Relaxed structures: AgAl

Films of AgAl with (10-10) faces were cut to different thicknesses. Each has the bulk's composition, and bare surfaces. The in-plane lattice was held at the bulk's, and all atoms relaxed.

AgAl (P-3m1), relaxed in PBE (Quantum ESPRESSO):
{"group": "P-3m1", "cell": {"a": 2.955, "c": 9.039}, "sites": [["Ag", "2d", "1/3", "2/3", 0.1344], ["Al", "2d", "1/3", "2/3", 0.6236]]}

The (10-10) surface of AgAl (P-3m1), 5.1 Å film, relaxed in PBE (Quantum ESPRESSO):
8
Lattice="2.9553 0 0 0 9.0399 0 0 0 16.4222" pbc="T T F"
Ag 0 0.973 6.468
Al 1.478 3.173 6.783
Al 0 5.462 7.14
Ag 1.478 7.692 7.332
Ag 1.478 1.348 9.09
Al 0 3.578 9.282
Al 1.478 5.867 9.639
Ag 0 8.067 9.954

The (10-10) surface of AgAl (P-3m1), 7.7 Å film, relaxed in PBE (Quantum ESPRESSO):
12
Lattice="2.9553 0 0 0 9.0399 0 0 0 18.9888" pbc="T T F"
Ag 0 0.692 6.391
Al 1.478 2.913 6.739
Al 0 5.219 7.235
Ag 1.478 7.454 7.448
Ag 1.478 1.095 8.913
Al 0 3.351 9.29
Al 1.478 5.689 9.699
Ag 0 7.945 10.076
Ag 0 1.586 11.541
Al 1.478 3.821 11.753
Al 0 6.127 12.249
Ag 1.478 8.348 12.598

The (10-10) surface of AgAl (P-3m1), 10.3 Å film, relaxed in PBE (Quantum ESPRESSO):
16
Lattice="2.9553 0 0 0 9.0399 0 0 0 21.5554" pbc="T T F"
Al 1.478 3.309 6.551
Ag 1.478 7.74 6.659
Ag 0 1.149 7.231
Al 0 5.547 7.167
Al 0 3.415 9.049
Ag 0 7.794 9.149
Ag 1.478 1.218 9.858
Al 1.478 5.617 9.918
Al 1.478 3.423 11.638
Ag 1.478 7.822 11.697
Ag 0 1.246 12.407
Al 0 5.625 12.506
Ag 0 7.891 14.325
Al 0 3.493 14.388
Ag 1.478 1.3 14.896
Al 1.478 5.731 15.004
